Relaxed structures: CaCu2Si

Films of CaCu2Si with (11-20) faces were cut to different thicknesses. Each has the bulk's composition, and bare surfaces. Indices refer to the conventional cell of the ordered crystal (R-3m). The in-plane lattice was held at the bulk's, and all atoms relaxed.

CaCu2Si (R-3m), relaxed in PBEsol (GPAW):
{"group": "R-3m", "cell": {"a": 4.076, "c": 14.715}, "sites": [["Ca", "3a", 0, 0, 0], ["Cu", "6c", 0, 0, 0.1948], ["Si", "3b", 0, 0, 0.5]]}

CaCu2Si (R-3m), relaxed in LDA (SIESTA):
{"group": "R-3m", "cell": {"a": 4.036, "c": 14.406}, "sites": [["Ca", "3a", 0, 0, 0], ["Cu", "6c", 0, 0, 0.1954], ["Si", "3b", 0, 0, 0.5]]}

The (11-20) surface of CaCu2Si (R-3m), 4.1 Å film, relaxed in r2SCAN (VASP):
8
Lattice="6.8357 -0.0129 0 -1.9365 5.125 0 0 0 15.0292" pbc="T T F"
Cu 4.546 0.603 6.479
Cu 0.353 4.509 6.479
Si -0.968 2.562 6.591
Ca 2.45 2.556 6.711
Ca 0 0 8.318
Si 3.418 -0.006 8.438
Cu 4.74 1.94 8.551
Cu 0.16 3.172 8.551

The (11-20) surface of CaCu2Si (R-3m), 4.1 Å film, relaxed in PBEsol (GPAW):
8
Lattice="6.7977 0.0042 0 -1.9129 5.0928 0 0 0 15.0292" pbc="T T F"
Cu 4.53 0.596 6.475
Cu 0.354 4.501 6.475
Si -0.956 2.546 6.583
Ca 2.442 2.549 6.714
Ca 0 0 8.315
Si 3.399 0.002 8.446
Cu 4.71 1.956 8.554
Cu 0.175 3.141 8.554

The (11-20) surface of CaCu2Si (R-3m), 4.1 Å film, relaxed in LDA (SIESTA):
8
Lattice="6.6905 0.0429 0 -1.8537 5.004 0 0 0 15.0292" pbc="T T F"
Cu 4.464 0.592 6.495
Cu 0.373 4.455 6.495
Si -0.927 2.502 6.559
Ca 2.418 2.523 6.715
Ca 0 0 8.314
Si 3.345 0.021 8.47
Cu 4.645 1.975 8.535
Cu 0.191 3.072 8.535

The (11-20) surface of CaCu2Si (R-3m), 6.1 Å film, relaxed in r2SCAN (VASP):
12
Lattice="6.8357 -0.0129 0 -1.9365 5.125 0 0 0 17.0584" pbc="T T F"
Ca 2.45 2.556 6.39
Cu 4.481 0.627 6.49
Si -0.968 2.562 6.53
Cu 0.418 4.485 6.49
Ca 0 0 8.529
Si 3.418 -0.006 8.529
Cu 4.71 2.055 8.529
Cu 0.189 3.057 8.529
Si -0.968 2.562 10.529
Cu 4.481 0.627 10.569
Cu 0.418 4.485 10.569
Ca 2.45 2.556 10.668

The (11-20) surface of CaCu2Si (R-3m), 6.1 Å film, relaxed in PBEsol (GPAW):
12
Lattice="6.7977 0.0042 0 -1.9129 5.0928 0 0 0 17.0584" pbc="T T F"
Ca 2.442 2.549 6.448
Cu 4.474 0.618 6.486
Si -0.956 2.546 6.527
Cu 0.411 4.479 6.486
Ca 0 0 8.529
Si 3.399 0.002 8.529
Cu 4.674 2.071 8.529
Cu 0.211 3.026 8.529
Si -0.956 2.546 10.532
Cu 4.474 0.618 10.573
Ca 2.442 2.549 10.611
Cu 0.411 4.479 10.573

The (11-20) surface of CaCu2Si (R-3m), 6.1 Å film, relaxed in LDA (SIESTA):
12
Lattice="6.6905 0.0429 0 -1.8537 5.004 0 0 0 17.0584" pbc="T T F"
Cu 4.416 0.612 6.502
Si -0.927 2.502 6.514
Ca 2.418 2.523 6.495
Cu 0.421 4.435 6.502
Ca 0 0 8.529
Si 3.345 0.021 8.529
Cu 4.621 2.061 8.529
Cu 0.215 2.985 8.529
Si -0.927 2.502 10.545
Cu 4.416 0.612 10.557
Ca 2.418 2.523 10.564
Cu 0.421 4.435 10.557

The (11-20) surface of CaCu2Si (R-3m), 8.1 Å film, relaxed in r2SCAN (VASP):
16
Lattice="6.8357 -0.0129 0 -1.9365 5.125 0 0 0 19.0876" pbc="T T F"
Ca 2.45 2.556 6.411
Cu 4.502 0.642 6.485
Si -0.968 2.562 6.526
Cu 0.397 4.47 6.485
Ca 0 0 8.423
Si 3.418 -0.006 8.47
Cu 4.747 2.014 8.566
Cu 0.152 3.098 8.566
Cu 4.538 0.529 10.522
Cu 0.361 4.583 10.522
Si -0.968 2.562 10.617
Ca 2.45 2.556 10.665
Si 3.418 -0.006 12.561
Cu 4.783 1.901 12.603
Cu 0.116 3.211 12.603
Ca 0 0 12.677

The (11-20) surface of CaCu2Si (R-3m), 8.1 Å film, relaxed in PBEsol (GPAW):
16
Lattice="6.7977 0.0042 0 -1.9129 5.0928 0 0 0 19.0876" pbc="T T F"
Cu 4.495 0.632 6.485
Si -0.956 2.546 6.528
Ca 2.442 2.549 6.479
Cu 0.389 4.465 6.485
Ca 0 0 8.436
Si 3.399 0.002 8.47
Cu 4.709 2.033 8.569
Cu 0.176 3.064 8.569
Cu 4.531 0.52 10.519
Cu 0.353 4.577 10.519
Si -0.956 2.546 10.617
Ca 2.442 2.549 10.652
Ca 0 0 12.608
Si 3.399 0.002 12.559
Cu 4.745 1.921 12.603
Cu 0.14 3.176 12.603

The (11-20) surface of CaCu2Si (R-3m), 8.1 Å film, relaxed in LDA (SIESTA):
16
Lattice="6.6905 0.0429 0 -1.8537 5.004 0 0 0 19.0876" pbc="T T F"
Cu 4.437 0.624 6.519
Si -0.927 2.502 6.533
Ca 2.418 2.523 6.529
Cu 0.4 4.423 6.519
Ca 0 0 8.469
Si 3.345 0.021 8.49
Cu 4.641 2.033 8.572
Cu 0.195 3.014 8.572
Cu 4.468 0.534 10.516
Cu 0.369 4.513 10.516
Si -0.927 2.502 10.597
Ca 2.418 2.523 10.619
Ca 0 0 12.558
Si 3.345 0.021 12.555
Cu 4.672 1.943 12.569
Cu 0.165 3.104 12.569
